TiCrRu5Ir (Amm2)

This crystal was derived from TiCrIr6 (P4/mmm) by replacing 83.3% of the Ir by Ru in an ordered pattern.

Method
Structure relaxed by r2SCAN in our DFT code. Relaxed separately: the hybrid HSE06 (our DFT code), PBEsol (our DFT code) and the machine-learned potential PET-OMat-S.

Computing times, on virtual CPUs of a shared AMD EPYC server
Method | k-points | One run
r2SCAN (our DFT code) | 7×7×9 | 2.3 min on 1 CPU
PBEsol (our DFT code) | 7×7×9 | 71 s on 1 CPU
revTPSS (VASP) | 7×7×9 | not given
HSE06 (our DFT code) | 6×6×7 | 1.7 min on 4 CPUs
PET-OMat-S | n/a | under 1 s on 1 CPU
One run is the wall time to compute the 8-atom cell from scratch, at fixed geometry with those k-points, plus any analysis of its bands, orbitals and charges, which differs between methods.

The properties listed below are for a state with no moment on Cr. HSE06 tends to make a metal's bands too wide and its moments too large, so a GGA is often nearer to measurement. The density of states is a broadened average over interpolated bands, and can be 20% or more from the value at the Fermi level itself.

Structure
The crystal is orthorhombic (Amm2). Its primitive cell in POSCAR format:
TiCrRu5Ir
1.0
5.3812 -0.0077 0
-0.0077 5.3812 0
0 0 3.7687
Ti Cr Ru Ir
1 1 5 1
Direct
0.0005 0.0005 0
0.5109 0.5109 0
0.9958 0.5017 0
0.5017 0.9958 0
0.738 0.738 0.5
0.7384 0.2587 0.5
0.2587 0.7384 0.5
0.2559 0.2559 0.5

Stability
At 0 K, r2SCAN finds no imaginary vibration at the zone centre. Its r2SCAN energy of mixing from TiCrIr6 and TiCrRu6 in the P4/mmm structure is −10 meV/atom.

Properties
Property | r2SCAN | HSE06 | PBEsol | PET-OMat-S
Formation energy (eV/atom) | −0.113 | −0.006 | −0.133 | −0.126
Volume per atom (Å³) | 13.64 | 13.41 | 13.44 | 13.91
Bulk modulus (GPa) | n/a | n/a | 299 | 247
Density of states within 0.4 eV of E_F (states/eV per atom) | 0.99 | 0.74 | 1.03 | n/a
Shear modulus (GPa) | n/a | n/a | 151 | 123
Debye temperature from elasticity (K) | n/a | n/a | 489 | 443

It has no band gap in r2SCAN, and the states at the Fermi level are mainly Ru d. It has none in HSE06 either.